Relaxed structures: Sr2Ta2O7

In Sr2Ta2O7, every Ta atom was replaced by V or Sb. Each began in the structure of Sr2Ta2O7, and the atoms and the lattice relaxed within its symmetry.

Sr2V2O7 (Cmcm), unstable to distortion according to a learned potential, relaxed in PBEsol (GPAW):
{"group": "Cmcm", "cell": {"a": 3.783, "b": 25.025, "c": 5.476}, "sites": [["O", "4a", 0, 0, 0], ["O", "4c", 0, 0.3442, 0.25], ["O", "4c", 0, 0.4478, 0.75], ["O", "8f", 0, 0.1052, 0.0083], ["O", "8f", 0, 0.2118, 0.5119], ["Sr", "4c", 0, 0.3168, 0.75], ["Sr", "4c", 0, 0.4476, 0.25], ["V", "4c", 0, 0.0587, 0.25], ["V", "4c", 0, 0.1702, 0.75]]}

Sr2Sb2O7 (Cmcm), unstable to distortion according to a learned potential, relaxed in PBEsol (GPAW):
{"group": "Cmcm", "cell": {"a": 3.95, "b": 27.394, "c": 5.675}, "sites": [["O", "4a", 0, 0, 0], ["O", "4c", 0, 0.355, 0.25], ["O", "4c", 0, 0.4551, 0.75], ["O", "8f", 0, 0.0969, 0.5205], ["O", "8f", 0, 0.2048, 0.5077], ["Sb", "4c", 0, 0.0541, 0.25], ["Sb", "4c", 0, 0.1568, 0.75], ["Sr", "4c", 0, 0.2842, 0.75], ["Sr", "4c", 0, 0.4466, 0.25]]}

Sr2V2O7 (Cmcm), held on the lattice of Sr2Ta2O7, relaxed in r2SCAN (VASP):
{"group": "Cmcm", "cell": {"a": 3.964, "b": 27.371, "c": 5.713}, "sites": [["O", "4a", 0, 0, 0], ["O", "4c", 0, 0.3586, 0.25], ["O", "4c", 0, 0.4515, 0.75], ["O", "8f", 0, 0.0952, 0.0172], ["O", "8f", 0, 0.1919, 0.5151], ["Sr", "4c", 0, 0.341, 0.75], ["Sr", "4c", 0, 0.4526, 0.25], ["V", "4c", 0, 0.0531, 0.25], ["V", "4c", 0, 0.156, 0.75]]}

Sr2V2O7 (Cmcm), held on the lattice of Sr2Ta2O7, relaxed in PBEsol (GPAW):
{"group": "Cmcm", "cell": {"a": 3.954, "b": 27.287, "c": 5.687}, "sites": [["O", "4a", 0, 0, 0], ["O", "4c", 0, 0.3593, 0.25], ["O", "4c", 0, 0.4516, 0.75], ["O", "8f", 0, 0.0951, 0.0156], ["O", "8f", 0, 0.1912, 0.5139], ["Sr", "4c", 0, 0.3425, 0.75], ["Sr", "4c", 0, 0.4528, 0.25], ["V", "4c", 0, 0.053, 0.25], ["V", "4c", 0, 0.1555, 0.75]]}
